Relaxed structures: W3AlC2

The amount of Cr in W3AlC2 was varied, by putting it in place of one W atom (3-fold site) in cells of 36 and 12 atoms. In each cell the atoms and the lattice relaxed.

W3AlC2 (P63/mmc), relaxed in r2SCAN (VASP):
{"group": "P6_3/mmc", "cell": {"a": 3.044, "c": 18.63}, "sites": [["Al", "2b", 0, 0, 0.25], ["C", "4f", "1/3", "2/3", 0.5698], ["W", "2a", 0, 0, 0], ["W", "4f", "1/3", "2/3", 0.1321]]}

Cr substituting for W (3-fold site) in W3AlC2 (P63/mmc), 5.56% Cr, relaxed in PBEsol (VASP):
{"group": "P31m", "cell": {"a": 5.243, "c": 18.51}, "sites": [["Al", "3c", 0, 0.3267, 0.7519], ["Al", "3c", 0, 0.3334, 0.2496], ["C", "1a", 0, 0, 0.0701], ["C", "1a", 0, 0, 0.4331], ["C", "2b", "1/3", "2/3", 0.0667], ["C", "2b", "1/3", "2/3", 0.4297], ["C", "3c", 0, 0.6623, 0.9271], ["C", "3c", 0, 0.677, 0.5704], ["Cr", "1a", 0, 0, 0.882], ["W", "1a", 0, 0, 0.6363], ["W", "2b", "1/3", "2/3", 0.6306], ["W", "2b", "1/3", "2/3", 0.8665], ["W", "3c", 0, 0.3197, 0.9966], ["W", "3c", 0, 0.3451, 0.5011], ["W", "3c", 0, 0.6657, 0.368], ["W", "3c", 0, 0.6673, 0.1325]]}

Cr substituting for W (3-fold site) in W3AlC2 (P63/mmc), 16.7% Cr, relaxed in PBEsol (VASP):
12
Lattice="1.5022 0 2.6018 1.5022 0 -2.6018 0 18.3812 0" pbc="T T T"
Cr 1.502 2.311 -0.867
W 1.502 6.657 -0.867
C 1.502 10.425 -0.867
C 1.502 17.23 -0.867
W 0 0.198 0
Al 0 4.436 0
W 0 9.121 0
Al 0 13.811 0
C 1.502 1.509 0.867
C 1.502 7.823 0.867
W 1.502 11.597 0.867
W 1.502 15.978 0.867

Cr substituting for W (3-fold site) in W3AlC2 (P63/mmc), 16.7% Cr, relaxed in r2SCAN (VASP):
12
Lattice="1.5067 0 2.6097 1.5067 0 -2.6097 0 18.5003 0" pbc="T T T"
Cr 1.507 2.325 -0.87
W 1.507 6.701 -0.87
C 1.507 10.496 -0.87
C 1.507 17.339 -0.87
W 0 0.199 0
Al 0 4.478 0
W 0 9.185 0
Al 0 13.897 0
C 1.507 1.511 0.87
C 1.507 7.878 0.87
W 1.507 11.675 0.87
W 1.507 16.069 0.87
